Relaxed structures: HgTe

Films of HgTe with (110) faces were cut to different thicknesses. Each has the bulk's composition, and bare surfaces. The in-plane lattice was held at the bulk's, and all atoms relaxed.

The (110) surface of HgTe (F-43m), 6.9 Å film, relaxed in r2SCAN (VASP):
6
Lattice="6.5785 0 0 0 4.6517 0 0 0 17.6084" pbc="T T F"
Te 4.933 0 6.293
Hg 3.571 2.326 7.008
Hg 6.24 0 8.804
Te 1.421 2.326 8.804
Hg 3.571 2.326 10.6
Te 4.933 0 11.315

The (110) surface of HgTe (F-43m), 9.2 Å film, relaxed in r2SCAN (VASP):
8
Lattice="6.5785 0 0 0 4.6517 0 0 0 19.9126" pbc="T T F"
Te 4.764 0 6.19
Hg 3.556 2.326 7.198
Hg 0.077 0 8.214
Te 1.47 2.326 9.023
Te 4.759 0 10.89
Hg 3.367 2.326 11.699
Hg 0.267 0 12.715
Te 1.475 2.326 13.723

The (110) surface of HgTe (F-43m), 11.5 Å film, relaxed in r2SCAN (VASP):
10
Lattice="6.5785 0 0 0 4.6517 0 0 0 22.2168" pbc="T T F"
Te 4.947 0 6.251
Hg 3.641 2.326 7.057
Hg 6.41 0 8.652
Te 1.504 2.326 8.832
Te 4.879 0 11.108
Hg 3.231 2.326 11.108
Te 1.504 2.326 13.385
Hg 6.41 0 13.565
Hg 3.641 2.326 15.16
Te 4.947 0 15.966

The (110) surface of HgTe (F-43m), 13.8 Å film, relaxed in r2SCAN (VASP):
12
Lattice="6.5785 0 0 0 4.6517 0 0 0 24.521" pbc="T T F"
Te 4.827 0 6.197
Hg 3.593 2.326 7.16
Hg 0.018 0 8.341
Te 1.508 2.326 8.99
Te 4.831 0 10.895
Hg 3.314 2.326 11.479
Hg 0.025 0 13.042
Te 1.542 2.326 13.626
Te 4.797 0 15.531
Hg 3.307 2.326 16.18
Hg 0.303 0 17.361
Te 1.538 2.326 18.324
